Relaxed structures: SnSi5

One point defect at a time was put into SnSi5: Si vacancy (site 1 of 5); Si vacancy (site 2 of 5); Si vacancy (site 5 of 5). The perfect cell has 36 atoms. Its lattice was held, and the atoms relaxed.

A neutral Si vacancy (site 1 of 5) in SnSi5 (P-3m1), 36-atom cell, relaxed in PBEsol (VASP):
35
Lattice="0 6.8354 0 -5.9196 -3.4177 0 0 0 19.672" pbc="T T T"
Si -5.861 -1.457 0.155
Si -2.032 5.378 0.155
Si -3.946 2.007 0.328
Si -5.879 -1.32 2.578
Si -2.014 5.516 2.578
Si -3.946 2.133 2.698
Si -1.952 0.976 3.355
Si -3.946 4.416 3.447
Si -0.021 4.393 3.355
Sn -1.952 1.095 5.986
Sn -0.021 4.512 5.986
Sn -3.946 4.542 6.062
Si -3.946 2.232 7.07
Si -0.018 2.267 7.14
Si -1.955 5.685 7.14
Si -3.946 2.338 9.437
Si -1.958 -1.051 9.513
Si -0.015 2.367 9.513
Si -3.946 -2.213 10.205
Si -5.895 1.243 10.299
Si -1.998 1.243 10.299
Si -3.946 -2.108 12.551
Si -5.847 1.369 12.681
Si -2.046 1.369 12.681
Sn -5.907 -0.958 13.71
Sn -1.986 -0.958 13.71
Sn -3.946 2.596 13.952
Si -5.704 -0.955 16.297
Si -2.188 -0.955 16.297
Si -3.946 2.685 16.693
Si -1.906 1.345 16.892
Si -0.067 4.762 16.892
Si -3.946 4.129 18.873
Si -5.916 0.877 19.214
Si -1.977 0.877 19.214

A neutral Si vacancy (site 2 of 5) in SnSi5 (P-3m1), 36-atom cell, relaxed in PBEsol (VASP):
{"group": "P31m", "cell": {"a": 6.835, "c": 19.672}, "sites": [["Si", "1a", 0, 0, 0.013], ["Si", "1a", 0, 0, 0.1354], ["Si", "1a", 0, 0, 0.3562], ["Si", "1a", 0, 0, 0.4747], ["Si", "2b", "1/3", "2/3", 0.0121], ["Si", "2b", "1/3", "2/3", 0.1338], ["Si", "2b", "1/3", "2/3", 0.367], ["Si", "2b", "1/3", "2/3", 0.4886], ["Si", "2b", "1/3", "2/3", 0.8141], ["Si", "3c", 0, 0.224, 0.6429], ["Si", "3c", 0, 0.3202, 0.5237], ["Si", "3c", 0, 0.3327, 0.9731], ["Si", "3c", 0, 0.3354, 0.1733], ["Si", "3c", 0, 0.3466, 0.8515], ["Sn", "1a", 0, 0, 0.7927], ["Sn", "2b", "1/3", "2/3", 0.6799], ["Sn", "3c", 0, 0.341, 0.3065]]}

A neutral Si vacancy (site 5 of 5) in SnSi5 (P-3m1), 36-atom cell, relaxed in PBEsol (VASP):
{"group": "P31m", "cell": {"a": 6.835, "c": 19.672}, "sites": [["Si", "1a", 0, 0, 0.1799], ["Si", "1a", 0, 0, 0.5374], ["Si", "1a", 0, 0, 0.864], ["Si", "1a", 0, 0, 0.9845], ["Si", "2b", "1/3", "2/3", 0.1809], ["Si", "2b", "1/3", "2/3", 0.5251], ["Si", "2b", "1/3", "2/3", 0.6452], ["Si", "2b", "1/3", "2/3", 0.8583], ["Si", "2b", "1/3", "2/3", 0.9806], ["Si", "3c", 0, 0.665, 0.0207], ["Si", "3c", 0, 0.6656, 0.1422], ["Si", "3c", 0, 0.6681, 0.3694], ["Si", "3c", 0, 0.6714, 0.8221], ["Si", "3c", 0, 0.6739, 0.4896], ["Sn", "1a", 0, 0, 0.3123], ["Sn", "2b", "1/3", "2/3", 0.3135], ["Sn", "3c", 0, 0.7284, 0.6879]]}
